Computed properties of Ca3BaS (Pm-3m)

This crystal was built from Ca3PbO (Pm-3m) by replacing Pb by Ge, then replacing O by S, then replacing Ge by Ba.

How was it computed?
Structure relaxed by PBE in the program VASP. Also run on that structure: r2SCAN (GPAW) and WC (GPAW). Relaxed separately: the machine-learned potential PET-OMAD-S.

Computing times, on virtual CPUs of a shared server
Method | k-points | One run
PBE (VASP) | 7×7×7 | not given
WC (GPAW) | 7×7×7 | 2.8 min on 2 CPUs
r2SCAN (GPAW) | 7×7×7 | 4.5 min on 2 CPUs
HSE06 (VASP) | 4×4×4 | not given
PET-OMAD-S | n/a | under 1 s on 1 CPU
One run is the wall time to compute the 5-atom cell from scratch, at fixed geometry with those k-points, plus any analysis of its bands, orbitals and charges, which differs between methods.

The density of states is a broadened average over interpolated bands, and can be 20% or more from the value at the Fermi level itself. The formation energy's elemental references include the S8 molecule.

Where are the atoms?
The crystal is cubic, Pm-3m (No. 221), with a = 5.803 Å. Its sites are S 1b (1/2, 1/2, 1/2); Ca 3c (0, 1/2, 1/2); Ba 1a (0, 0, 0).

What is known of its stability?
At 0 K, PET-OMAD-S finds no imaginary vibration in a supercell of 40 atoms.

What does the calculation predict?
Property | Method and value
Formation energy (eV/atom) | PBE gives −0.634, PET-OMAD-S gives −0.702
Volume per atom (Å³) | PBE gives 39.09, PET-OMAD-S gives 36.74
Bulk modulus (GPa) | PBE gives 23, PET-OMAD-S gives 29
Density of states at E_F (states/eV per atom) | PBE gives 0.96, r2SCAN gives 0.64, WC gives 1.04
Shear modulus (GPa) | PBE gives 8, PET-OMAD-S gives 6

It has no band gap in PBE, and the states at the Fermi level are mainly Ca d and Ba d.